Relaxed structures: Sc2Se3

Films of Sc2Se3 were cut with (010) or (100) faces. Each has the bulk's composition, and bare surfaces. The in-plane lattice was held at the bulk's, and all atoms relaxed.

The (010) surface of Sc2Se3 (P21/m), 13.3 Å film, relaxed in HSE06:
35
Lattice="9.7545 -0.0284 0 -1.4371 6.5846 0 0 0 24.426" pbc="T T F"
Se 5.37 3.54 5.986
Se 9.397 1.071 6.14
Se 3.362 0.41 6.408
Sc 3.462 5.024 6.821
Sc 6.987 5.484 6.765
Sc 1.236 0.767 8.114
Sc 4.67 1.898 8.143
Se -0.997 4.838 8.409
Se 5.045 6.395 8.424
Se 2.435 3.392 8.458
Se -0.222 1.482 10.23
Se 5.815 3.21 10.22
Se 3.413 0.358 10.265
Sc 7.198 5.621 10.348
Sc 3.67 4.833 10.362
Sc 1.351 0.838 12.213
Sc 4.744 1.769 12.213
Se 2.539 3.388 12.213
Se -0.939 4.939 12.213
Se 5.114 6.29 12.213
Sc 3.67 4.833 14.064
Sc 7.198 5.621 14.078
Se 3.413 0.358 14.161
Se -0.222 1.482 14.196
Se 5.815 3.21 14.206
Se 2.435 3.392 15.968
Se -0.997 4.838 16.017
Se 5.045 6.395 16.002
Sc 1.236 0.767 16.312
Sc 4.67 1.898 16.283
Sc 3.462 5.024 17.605
Sc 6.987 5.484 17.661
Se 3.362 0.41 18.018
Se 9.397 1.071 18.286
Se 5.37 3.54 18.44

The (010) surface of Sc2Se3 (P21/m), 13.3 Å film, relaxed in PBEsol:
35
Lattice="9.6032 0 0 -1.396 6.4759 0 0 0 24.426" pbc="T T F"
Se 5.308 3.447 6.064
Se 9.232 1.101 6.242
Se 3.285 0.423 6.459
Sc 6.926 5.372 6.831
Sc 3.431 4.954 6.885
Sc 1.228 0.784 8.196
Sc 4.595 1.869 8.204
Se 2.369 3.367 8.529
Se -0.914 4.736 8.481
Se 5.018 6.311 8.47
Se 3.321 0.357 10.273
Se -0.263 1.509 10.262
Se 5.772 3.148 10.256
Sc 3.648 4.775 10.387
Sc 7.101 5.555 10.37
Sc 1.313 0.852 12.213
Sc 4.644 1.746 12.213
Se 2.46 3.37 12.213
Se -0.879 4.84 12.213
Se 5.074 6.228 12.213
Sc 3.648 4.775 14.039
Sc 7.101 5.555 14.056
Se 3.321 0.357 14.153
Se -0.263 1.509 14.164
Se 5.772 3.148 14.17
Se 2.369 3.367 15.897
Se -0.914 4.736 15.945
Se 5.018 6.311 15.956
Sc 1.228 0.784 16.23
Sc 4.595 1.869 16.222
Sc 3.431 4.954 17.541
Sc 6.926 5.372 17.595
Se 3.285 0.423 17.968
Se 9.232 1.101 18.184
Se 5.308 3.447 18.362

The (010) surface of Sc2Se3 (P21/m), 13.3 Å film, relaxed in r2SCAN:
35
Lattice="9.7445 -0.0131 0 -1.4253 6.5747 0 0 0 24.426" pbc="T T F"
Se 5.394 3.523 5.992
Se 9.374 1.111 6.151
Se 3.351 0.403 6.405
Sc 3.476 5.016 6.806
Sc 6.997 5.487 6.754
Sc 1.235 0.791 8.116
Sc 4.672 1.89 8.137
Se -0.976 4.839 8.404
Se 5.058 6.389 8.411
Se 2.436 3.399 8.451
Se -0.24 1.487 10.232
Se 5.819 3.202 10.221
Se 3.395 0.359 10.264
Sc 7.197 5.619 10.345
Sc 3.672 4.837 10.359
Sc 1.34 0.855 12.213
Sc 4.739 1.766 12.213
Se 2.533 3.4 12.213
Se -0.925 4.934 12.213
Se 5.124 6.289 12.213
Sc 3.672 4.837 14.067
Sc 7.197 5.619 14.081
Se 3.395 0.359 14.162
Se -0.24 1.487 14.195
Se 5.819 3.202 14.205
Se 2.436 3.399 15.975
Se -0.976 4.839 16.022
Se 5.058 6.389 16.015
Sc 1.235 0.791 16.31
Sc 4.672 1.89 16.289
Sc 3.476 5.016 17.62
Sc 6.997 5.487 17.672
Se 3.351 0.403 18.021
Se 9.374 1.111 18.275
Se 5.394 3.523 18.434

The (100) surface of Sc2Se3 (P21/m), 13.0 Å film, relaxed in HSE06:
20
Lattice="3.8607 0 0 0 9.7545 0 0 0 25.7011" pbc="T T F"
Se 2.896 2.603 6.23
Sc 0.965 3.273 7.646
Se 2.896 8.464 8.106
Sc 0.965 6.959 9.022
Se 2.896 4.942 9.119
Se 0.965 1.798 9.91
Sc 2.896 9.564 10.481
Sc 2.896 3.256 11.303
Se 0.965 8.02 11.328
Se 0.965 4.384 12.709
Se 2.896 1.117 12.992
Sc 0.965 2.245 14.398
Se 2.896 7.235 14.373
Sc 0.965 5.691 15.22
Se 2.896 3.702 15.791
Se 0.965 0.558 16.582
Sc 2.896 8.296 16.679
Se 0.965 6.792 17.595
Sc 2.896 2.228 18.055
Se 0.965 2.897 19.471

The (100) surface of Sc2Se3 (P21/m), 13.0 Å film, relaxed in PBEsol:
20
Lattice="3.8087 0 0 0 9.6032 0 0 0 25.7011" pbc="T T F"
Se 2.857 2.433 6.344
Sc 0.952 3.201 7.733
Se 2.857 8.349 8.163
Se 2.857 4.843 9.135
Sc 0.952 6.832 9.066
Se 0.952 1.724 9.95
Sc 2.857 9.39 10.542
Sc 2.857 3.18 11.309
Se 0.952 7.835 11.388
Se 0.952 4.35 12.688
Se 2.857 1.066 13.013
Se 2.857 7.183 14.313
Sc 0.952 2.235 14.392
Sc 0.952 5.628 15.159
Se 2.857 3.692 15.751
Se 0.952 0.573 16.566
Sc 2.857 8.187 16.635
Se 0.952 6.669 17.538
Sc 2.857 2.215 17.968
Se 0.952 2.982 19.357

The (100) surface of Sc2Se3 (P21/m), 13.0 Å film, relaxed in r2SCAN:
20
Lattice="3.8661 0 0 0 9.7445 0 0 0 25.7011" pbc="T T F"
Se 2.9 2.558 6.256
Sc 0.967 3.257 7.662
Se 2.9 8.465 8.112
Sc 0.967 6.948 9.012
Se 2.9 4.937 9.111
Se 0.967 1.779 9.913
Sc 2.9 9.547 10.497
Sc 2.9 3.251 11.293
Se 0.967 7.99 11.328
Se 0.967 4.382 12.698
Se 2.9 1.113 13.003
Sc 0.967 2.244 14.408
Se 2.9 7.249 14.373
Sc 0.967 5.693 15.204
Se 2.9 3.716 15.788
Se 0.967 0.558 16.59
Sc 2.9 8.292 16.689
Se 0.967 6.775 17.589
Sc 2.9 2.238 18.039
Se 0.967 2.937 19.445
